Tetragonal Mo3WGe4Si4 from first principles

Mo3WGe4Si4 was derived from WGeSi (I4mm; itself made from WSi2 by substitution) by replacing 75% of the W by Mo in an ordered pattern.

The DFT code relaxed the cell in PBEsol, with the DFT code's soft PAW datasets, plane waves to 420 eV, Gaussian smearing of 0.1 eV. A copy was also relaxed with the machine-learned potential PET-OMat-S.

Computing times, on virtual CPUs of a shared Intel Xeon (Granite Rapids) server
Method | k-points | One run
PBEsol | 6×6×6 | 1.8 min on 1 CPU
r2SCAN+SOC | 6×6×6 | 6 min on 2 CPUs
PET-OMat-S | n/a | under 1 s on 1 CPU
One run is the wall time to compute the 12-atom cell from scratch, at fixed geometry with those k-points, plus any analysis of its bands, orbitals and charges, which differs between methods.

The density of states is a broadened average over interpolated bands, and can be 20% or more from the value at the Fermi level itself.

data_Mo3WGe4Si4
_symmetry_space_group_name_H-M 'I4mm'
_symmetry_Int_Tables_number 107
_cell_length_a 4.593
_cell_length_b 4.593
_cell_length_c 16.001
_cell_angle_alpha 90
_cell_angle_beta 90
_cell_angle_gamma 90
loop_
_atom_site_label
_atom_site_fract_x
_atom_site_fract_y
_atom_site_fract_z
Si1 0 0.5 0.3308
Si2 0 0 0.5809
Si3 0 0 0.0805
Ge1 0 0.5 0.1674
Ge2 0 0 0.4181
Ge3 0 0 0.9174
Mo1 0 0.5 0.0016
W1 0 0 0.2517
Mo2 0 0 0.7516

At 0 K, PET-OMat-S finds no imaginary vibration in a supercell of 48 atoms.

Property | Method and value
Formation energy (eV/atom) | PBEsol gives −0.355, PET-OMat-S gives −0.229
Volume per atom (Å³) | PBEsol gives 14.06, PET-OMat-S gives 14.47
Bulk modulus (GPa) | PET-OMat-S gives 177
Density of states within 0.4 eV of E_F (states/eV per atom) | PBEsol gives 0.18

It has no band gap in PBEsol.